Relaxed structures: Ti7Nb3Si6

The amount of Ta in Ti7Nb3Si6 was varied, by putting it in place of one Ti atom (8-fold site) in cells of 32 and 16 atoms. In each cell the atoms and the lattice relaxed.

Ta substituting for Ti (8-fold site) in Ti7Nb3Si6 (P-62m), 7.14% Ta, relaxed in r2SCAN (VASP):
{"group": "P3", "cell": {"a": 7.491, "c": 10.232}, "sites": [["Nb", "3d", 0.0002, 0.2484, 0.9992], ["Nb", "3d", 0.0002, 0.2497, 0.4989], ["Si", "3d", 0.3937, 0.0004, 0.7497], ["Si", "3d", 0.3939, 0.0019, 0.2483], ["Si", "3d", 0.3967, 0.395, 0.5017], ["Si", "3d", 0.3968, 0.3964, 0.0003], ["Ta", "1b", "1/3", "2/3", 0.3745], ["Ti", "1b", "1/3", "2/3", 0.1237], ["Ti", "1b", "1/3", "2/3", 0.6277], ["Ti", "1b", "1/3", "2/3", 0.8745], ["Ti", "1c", "2/3", "1/3", 0.1253], ["Ti", "1c", "2/3", "1/3", 0.3745], ["Ti", "1c", "2/3", "1/3", 0.6256], ["Ti", "1c", "2/3", "1/3", 0.8744], ["Ti", "3d", 0.0004, 0.7516, 0.7507], ["Ti", "3d", 0.0004, 0.7512, 0.2511]]}

Ta substituting for Ti (8-fold site) in Ti7Nb3Si6 (P-62m), 7.14% Ta, relaxed in PBEsol (GPAW):
{"group": "P3", "cell": {"a": 7.45, "c": 10.159}, "sites": [["Nb", "3d", 0.0002, 0.247, 0.9992], ["Nb", "3d", 0.0005, 0.2486, 0.4989], ["Si", "3d", 0.3939, 0.0005, 0.7498], ["Si", "3d", 0.394, 0.0021, 0.248], ["Si", "3d", 0.3973, 0.3953, 0.5021], ["Si", "3d", 0.3974, 0.397, 0.0002], ["Ta", "1b", "1/3", "2/3", 0.3745], ["Ti", "1b", "1/3", "2/3", 0.1235], ["Ti", "1b", "1/3", "2/3", 0.6279], ["Ti", "1b", "1/3", "2/3", 0.8745], ["Ti", "1c", "2/3", "1/3", 0.1252], ["Ti", "1c", "2/3", "1/3", 0.3744], ["Ti", "1c", "2/3", "1/3", 0.6258], ["Ti", "1c", "2/3", "1/3", 0.8744], ["Ti", "3d", 0.0004, 0.7523, 0.7508], ["Ti", "3d", 0.0006, 0.7516, 0.2511]]}

Ta substituting for Ti (8-fold site) in Ti7Nb3Si6 (P-62m), 14.3% Ta, relaxed in r2SCAN (VASP):
{"group": "P3", "cell": {"a": 7.494, "c": 5.134}, "sites": [["Nb", "3d", 0.417, 0.0841, 0.9959], ["Si", "3d", 0.0603, 0.3354, 0.4958], ["Si", "3d", 0.0635, 0.7282, 0.0041], ["Ta", "1a", 0, 0, 0.7491], ["Ti", "1a", 0, 0, 0.2518], ["Ti", "1b", "1/3", "2/3", 0.2509], ["Ti", "1b", "1/3", "2/3", 0.7485], ["Ti", "3d", 0.4177, 0.3327, 0.504]]}

Ta substituting for Ti (8-fold site) in Ti7Nb3Si6 (P-62m), 14.3% Ta, relaxed in PBEsol (GPAW):
{"group": "P3", "cell": {"a": 7.453, "c": 5.101}, "sites": [["Nb", "3d", 0.418, 0.0854, 0.9958], ["Si", "3d", 0.0605, 0.3357, 0.4954], ["Si", "3d", 0.0641, 0.7285, 0.0047], ["Ta", "1a", 0, 0, 0.7492], ["Ti", "1a", 0, 0, 0.2519], ["Ti", "1b", "1/3", "2/3", 0.251], ["Ti", "1b", "1/3", "2/3", 0.7484], ["Ti", "3d", 0.4179, 0.3325, 0.504]]}
